Relaxed structures: SrO2

In SrO2, one Sr atom in 16 was replaced by Na or Sc. All runs used one cell of 48 atoms, in which the atoms and the lattice relaxed.

Na substituting for Sr in SrO2 (Cmcm), 1 in 16, spin-polarized, relaxed in PBEsol:
{"group": "Imm2", "cell": {"a": 9.712, "b": 10.278, "c": 16.306}, "sites": [["Na", "2a", 0, 0, 0.7953], ["O", "4d", 0, 0.07, 0.9457], ["O", "4d", 0, 0.0722, 0.4395], ["O", "4d", 0, 0.1753, 0.6893], ["O", "4d", 0, 0.1819, 0.1924], ["O", "4d", 0, 0.3193, 0.6924], ["O", "4d", 0, 0.3257, 0.1916], ["O", "4d", 0, 0.4279, 0.9404], ["O", "4d", 0, 0.4282, 0.4432], ["O", "8e", 0.2489, 0.4292, 0.3103], ["O", "8e", 0.2496, 0.3237, 0.0576], ["O", "8e", 0.2499, 0.4279, 0.8065], ["O", "8e", 0.25, 0.3205, 0.5587], ["Sr", "2a", 0, 0, 0.2915], ["Sr", "2b", 0, 0.5, 0.2955], ["Sr", "2b", 0, 0.5, 0.7921], ["Sr", "4c", 0.2482, 0, 0.9559], ["Sr", "4c", 0.2498, 0, 0.4539], ["Sr", "4d", 0, 0.2483, 0.544], ["Sr", "4d", 0, 0.2522, 0.045], ["Sr", "8e", 0.2466, 0.2446, 0.7067]]}

Na substituting for Sr in SrO2 (Cmcm), 1 in 16, spin-polarized, relaxed in r2SCAN:
{"group": "Imm2", "cell": {"a": 9.774, "b": 10.21, "c": 16.602}, "sites": [["Na", "2a", 0, 0, 0.543], ["O", "4d", 0, 0.0693, 0.6949], ["O", "4d", 0, 0.0733, 0.1885], ["O", "4d", 0, 0.1718, 0.4393], ["O", "4d", 0, 0.1834, 0.9425], ["O", "4d", 0, 0.3185, 0.4418], ["O", "4d", 0, 0.3293, 0.9416], ["O", "4d", 0, 0.4268, 0.6895], ["O", "4d", 0, 0.4269, 0.1936], ["O", "8e", 0.249, 0.1796, 0.8085], ["O", "8e", 0.2491, 0.0716, 0.5619], ["O", "8e", 0.2494, 0.3261, 0.8081], ["O", "8e", 0.25, 0.4268, 0.5559], ["Sr", "2a", 0, 0, 0.0419], ["Sr", "2b", 0, 0.5, 0.048], ["Sr", "2b", 0, 0.5, 0.5424], ["Sr", "4c", 0.2492, 0.5, 0.206], ["Sr", "4c", 0.2497, 0, 0.2017], ["Sr", "4d", 0, 0.2464, 0.2956], ["Sr", "4d", 0, 0.2553, 0.797], ["Sr", "8e", 0.2459, 0.2434, 0.4556]]}

Na substituting for Sr in SrO2 (Cmcm), 1 in 16, spin-polarized, relaxed in HSE06:
{"group": "Imm2", "cell": {"a": 9.788, "b": 10.234, "c": 16.615}, "sites": [["Na", "2a", 0, 0, 0.7822], ["O", "4d", 0, 0.0643, 0.9478], ["O", "4d", 0, 0.072, 0.4388], ["O", "4d", 0, 0.1748, 0.6886], ["O", "4d", 0, 0.1846, 0.193], ["O", "4d", 0, 0.3192, 0.691], ["O", "4d", 0, 0.3283, 0.1925], ["O", "4d", 0, 0.428, 0.9399], ["O", "4d", 0, 0.4281, 0.445], ["O", "8e", 0.2465, 0.1826, 0.0563], ["O", "8e", 0.2494, 0.3265, 0.0586], ["O", "8e", 0.2497, 0.0718, 0.8126], ["O", "8e", 0.2498, 0.4281, 0.8056], ["Sr", "2a", 0, 0, 0.2921], ["Sr", "2b", 0, 0.5, 0.298], ["Sr", "2b", 0, 0.5, 0.7923], ["Sr", "4c", 0.2423, 0.5, 0.4546], ["Sr", "4c", 0.2491, 0, 0.4508], ["Sr", "4d", 0, 0.2455, 0.5463], ["Sr", "4d", 0, 0.2624, 0.0504], ["Sr", "8e", 0.2457, 0.2429, 0.7064]]}

Sc substituting for Sr in SrO2 (Cmcm), 1 in 16, spin-polarized, relaxed in PBEsol:
48
Lattice="0.0018 9.6703 0.0184 -0.0074 -0.0187 -10.3247 -7.8219 4.8242 -5.1594" pbc="T T T"
O -7.034 5.997 -14.415
O -7.017 10.88 -14.393
O -4.72 3.596 -13.425
O -5.114 8.415 -13.341
Sr -5.22 6.023 -12.659
Sr -5.16 10.852 -12.666
O -4.644 3.622 -11.941
O -4.692 8.439 -11.917
O -6.522 6.018 -10.702
O -6.508 10.86 -10.707
Sr -1.389 1.189 -10.604
Sr -1.364 6.058 -10.537
Sr -6.518 13.272 -10.067
O -1.328 3.62 -10.009
Sr -6.605 8.439 -10.028
O -1.24 8.462 -9.916
O -6.945 5.993 -9.289
O -6.928 10.883 -9.289
O -3.065 6.045 -8.722
O -3.056 10.861 -8.719
O -5.166 3.613 -8.109
O -5.153 8.449 -8.085
Sr -2.626 3.611 -7.955
Sr -2.622 8.456 -7.898
Sr -5.231 6.035 -7.462
Sr -5.224 10.862 -7.448
O -2.743 6.032 -7.276
O -2.743 10.867 -7.269
O -4.805 3.616 -6.674
O -4.821 8.448 -6.638
O -0.766 3.614 -6.353
O -0.765 8.44 -6.239
O -6.713 6.042 -5.54
O -6.699 10.874 -5.519
Sr -1.284 1.345 -5.351
Sr -1.249 5.886 -5.387
Sr -6.619 8.455 -4.875
Sr -6.553 13.295 -4.888
O -1.224 8.431 -4.835
O -1.275 3.621 -4.15
O -3.076 5.987 -3.631
O -3.091 10.715 -3.648
Sr -2.594 8.398 -2.929
Sc -2.589 3.724 -2.74
O -2.662 11.247 -2.335
O -2.677 5.826 -2.221
O -1.081 3.643 -1.143
O -0.938 8.473 -1.046

Sc substituting for Sr in SrO2 (Cmcm), 1 in 16, spin-polarized, relaxed in HSE06:
48
Lattice="0.0017 9.7436 0.014 -0.057 -0.0142 -10.296 -8.0368 4.8633 -5.1847" pbc="T T T"
O -7.199 6.047 -14.433
O -7.187 10.972 -14.415
O -5.272 8.493 -13.345
Sr -5.366 6.073 -12.664
Sr -5.316 10.945 -12.666
O -4.9 3.653 -11.972
O -4.911 8.506 -11.916
O -6.803 6.075 -10.733
O -6.791 10.942 -10.737
Sr -1.4 1.203 -10.538
Sr -1.381 6.101 -10.489
Sr -6.801 13.379 -10.117
O -1.353 3.65 -9.954
Sr -6.88 8.51 -10.042
O -1.254 8.525 -9.855
O -7.175 6.049 -9.315
O -7.161 10.969 -9.317
O -3.123 6.093 -8.679
O -3.119 10.945 -8.675
O -5.3 3.644 -8.214
O -5.279 8.517 -8.175
Sr -2.786 3.642 -7.954
Sr -2.755 8.522 -7.866
Sr -5.382 6.085 -7.532
Sr -5.379 10.948 -7.522
O -2.899 6.075 -7.227
O -2.897 10.959 -7.221
O -5.03 3.646 -6.773
O -5.032 8.516 -6.725
O -0.793 3.643 -6.448
O -0.892 8.508 -6.2
O -6.883 6.088 -5.584
O -6.871 10.96 -5.567
Sr -1.347 1.352 -5.316
Sr -1.321 5.938 -5.347
Sr -6.791 8.522 -4.911
Sr -6.724 13.397 -4.93
O -1.285 8.5 -4.789
O -1.393 3.656 -4.157
O -3.123 6.094 -3.574
O -3.108 10.801 -3.555
O -4.776 3.648 -3.15
Sr -2.687 8.463 -2.862
Sc -2.647 3.724 -2.721
O -2.768 5.823 -2.176
O -2.762 11.347 -2.24
O -1.086 3.674 -1.109
O -0.971 8.535 -1.011
